Crystal record: Fe3Ni3C2 (P321)

Fe3Ni3C2 was derived from Fe3C (P6322) by making a 1 + 1 superlattice of Fe and Ni (0001) planes.

Method
The geometry is from PBEsol (VASP, 520 eV cutoff) under symmetry constraints. Single-point runs followed with r2SCAN-L (VASP). Values from the machine-learned potential SevenNet-l3i5 and r2SCAN (VASP) follow a separate relaxation.

Computing times, on virtual CPUs of a shared AMD EPYC server
Method | k-points | One run
PBEsol (VASP) | 9×10×10 | not given
r2SCAN (VASP) | 9×10×10 | not given
r2SCAN-L (VASP) | 9×10×10 | not given
SevenNet-l3i5 | n/a | under 1 s on 1 CPU
PBEsol+DMFT (w2dynamics) | 10×10×10 | 12 min on 8 CPUs
One run is the wall time to compute the 8-atom cell from scratch, at fixed geometry with those k-points, plus any analysis of its bands, orbitals and charges, which differs between methods. DMFT's k-points and times are for primitive cells, which can have fewer atoms, and one run covers its bands and all the iterations of its loop.

The formation energy's elemental references include diamond-cubic C. Optical values are for the mean permittivity over polarisations, from direct transitions, broadened by 0.1 eV or more, and lack excitons, local fields and phonons. They have a k-mesh of their own (14×14×14), which can leave them a few per cent off. Free electrons have Gaussian fillings of 0.2 eV here, and an assumed damping of 0.1 eV. In tests on known metals, the reflectance of orange or red light was typically 5 points off, but up to 30 in coloured ones such as copper and gold. In tests on known crystals, the index and extinction at 193 nm were typically 0.1 off, and at times 0.6. r2SCAN-L is an orbital-free form of r2SCAN, which takes the density's Laplacian in place of the kinetic energy density. The spins were started parallel, and another order may lie lower.

Properties
Formation energy (eV/atom): PBEsol gives 0.067, SevenNet-l3i5 gives 0.007
Spin moment per atom (μB): PBEsol gives 0.69, r2SCAN gives 0.93, r2SCAN-L gives 0.75
Volume per atom (Å³): PBEsol gives 9.60, SevenNet-l3i5 gives 10.08
Reflectance at 589 nm (%): PBEsol gives 54.4, r2SCAN-L gives 53.3
Refractive index at 589 nm: PBEsol gives 2.51, r2SCAN-L gives 2.81
Extinction coefficient at 193 nm: PBEsol gives 2.12, r2SCAN-L gives 2.09
Bulk modulus (GPa): SevenNet-l3i5 gives 203

It has no band gap in PBEsol, and the states at the Fermi level are mainly Fe d and Ni d. Dynamical mean-field theory (PBEsol+DMFT in w2dynamics; U = 6.6 eV and J = 0.82 eV on Fe d; U = 8.5 eV and J = 0.93 eV on Ni d) describes the paramagnet at 600 K. Such results depend on U and J. The paramagnet is a metal whose quasiparticles are damped, so its mass enhancement is rough. It has a mass enhancement of 2.3 and unscreened d moments of up to 1.1 μB.

Stability
At 0 K, SevenNet-l3i5 finds no imaginary vibration in a supercell of 64 atoms. In PBEsol it is unstable against its elements.

Structure
data_Fe3Ni3C2
_symmetry_space_group_name_H-M 'P321'
_symmetry_Int_Tables_number 150
_cell_length_a 4.531
_cell_length_b 4.531
_cell_length_c 4.318
_cell_angle_alpha 90
_cell_angle_beta 90
_cell_angle_gamma 120
loop_
_atom_site_label
_atom_site_fract_x
_atom_site_fract_y
_atom_site_fract_z
C1 0.6667 0.3333 0.2513
Ni1 0 0.6769 0
Fe1 0 0.3183 0.5